Relaxed structures: Y12O17Cl

A second Cl atom was put on O sites at different distances from the first, in Cl-doped Y2O3. All runs used one cell of 30 atoms, in which the atoms and the lattice relaxed.

Y12O17Cl (P-1), relaxed in PBE:
{"group": "P-1", "cell": {"a": 7.168, "b": 7.201, "c": 9.361, "alpha": 69.85, "beta": 75.2, "gamma": 75.79}, "sites": [["Cl", "1a", 0, 0, 0], ["O", "1c", 0, 0.5, 0], ["O", "2i", 0.0457, 0.3286, 0.3562], ["O", "2i", 0.071, 0.7928, 0.3342], ["O", "2i", 0.2446, 0.8435, 0.7138], ["O", "2i", 0.2615, 0.3125, 0.7241], ["O", "2i", 0.3422, 0.1493, 0.0311], ["O", "2i", 0.3521, 0.6503, 0.0285], ["O", "2i", 0.3821, 0.9795, 0.3637], ["O", "2i", 0.424, 0.4437, 0.3824], ["Y", "2i", 0.0666, 0.6133, 0.188], ["Y", "2i", 0.0885, 0.1121, 0.2283], ["Y", "2i", 0.2526, 0.1811, 0.5224], ["Y", "2i", 0.2798, 0.6841, 0.507], ["Y", "2i", 0.3755, 0.468, 0.8658], ["Y", "2i", 0.3968, 0.9648, 0.8591]]}

Y6O8Cl (P1), close pair, relaxed in PBE:
30
Lattice="-0.0017 -7.2924 0.4028 7.053 -1.8197 -0.0118 -1.671 3.1634 8.6939" pbc="T T T"
Cl 7.003 -3.619 0.152
O 4.57 -5.361 0.314
Cl 4.966 -1.183 0.417
Y 2.538 -5.175 1.288
Y 2.448 -1.705 1.486
Y 6.324 -5.928 1.742
O 1.393 -3.505 2.433
Y 6.083 -2.238 2.478
O 1.165 -0.56 2.86
O 5.869 -4.286 3.111
O 3.879 -2.033 3.187
O 6.353 -7.352 3.436
O 3.301 -5.816 3.556
Y 0.754 -2.307 4.404
Y 4.642 -0.267 4.519
Y 4.207 -3.875 4.572
Y 1.158 -6.061 4.769
O 1.896 -3.952 5.459
O 1.442 -0.562 5.767
O -0.917 -2.466 5.911
O -0.606 1.68 5.934
O 4.027 -2.142 6.319
O 3.809 -5.971 6.682
Y -0.673 -0.405 6.852
Y 2.856 -0.458 7.418
Y 2.657 -3.818 7.473
Y -1.085 -3.811 7.551
O 1.042 -0.145 8.6
O 0.796 -4.003 8.79
O -1.195 -1.908 8.794

Y6O8Cl (P-1), middle pair, relaxed in PBE:
{"group": "P-1", "cell": {"a": 7.158, "b": 7.318, "c": 9.614, "alpha": 112.3, "beta": 93.18, "gamma": 104.83}, "sites": [["Cl", "1a", 0, 0, 0], ["Cl", "1c", 0, 0.5, 0], ["O", "2i", 0.0599, 0.8235, 0.6506], ["O", "2i", 0.0628, 0.358, 0.652], ["O", "2i", 0.2465, 0.9536, 0.281], ["O", "2i", 0.25, 0.4479, 0.2745], ["O", "2i", 0.3425, 0.3179, 0.963], ["O", "2i", 0.3493, 0.8234, 0.9736], ["O", "2i", 0.4036, 0.6669, 0.6277], ["O", "2i", 0.408, 0.1655, 0.6297], ["Y", "2i", 0.089, 0.1505, 0.7582], ["Y", "2i", 0.0906, 0.6661, 0.7865], ["Y", "2i", 0.2631, 0.8154, 0.4794], ["Y", "2i", 0.2686, 0.2993, 0.4808], ["Y", "2i", 0.3921, 0.6643, 0.1387], ["Y", "2i", 0.3922, 0.1706, 0.1411]]}

Y6O8Cl (P1), far pair, relaxed in PBE:
30
Lattice="-0.0945 -7.4512 0.5175 6.9915 -1.7722 -0.0823 -1.7428 3.0792 8.6076" pbc="T T T"
Cl 6.941 -3.845 0.131
O 4.474 -5.682 0.321
O 4.596 -1.802 0.286
O 0.197 -5.617 0.644
Y 2.554 -1.82 1.252
Y 2.392 -5.4 1.389
Y 6.157 -5.896 1.864
Y 5.91 -1.987 2.142
O 1.428 -3.586 2.528
O 1.118 -0.427 2.617
O 5.719 -4.052 2.914
O 3.721 -1.817 3.13
O 6.087 -7.335 3.471
O 3.184 -5.796 3.59
Y 0.877 -2.022 4.123
Y 3.876 -3.661 4.364
Y 4.494 -0.12 4.48
Y 1.042 -6.018 4.744
O 1.965 -4.013 5.627
O 1.472 -0.425 5.602
Cl -0.978 -2.801 5.879
O -0.505 1.762 5.9
O 4.132 -1.895 6.031
Y -0.645 -0.255 6.614
O 3.674 -6.3 6.835
Y 2.727 -0.676 7.42
Y 2.47 -4.49 7.781
Y -1.374 -4.26 7.964
O 0.745 -0.593 8.447
O 0.605 -4.411 8.947
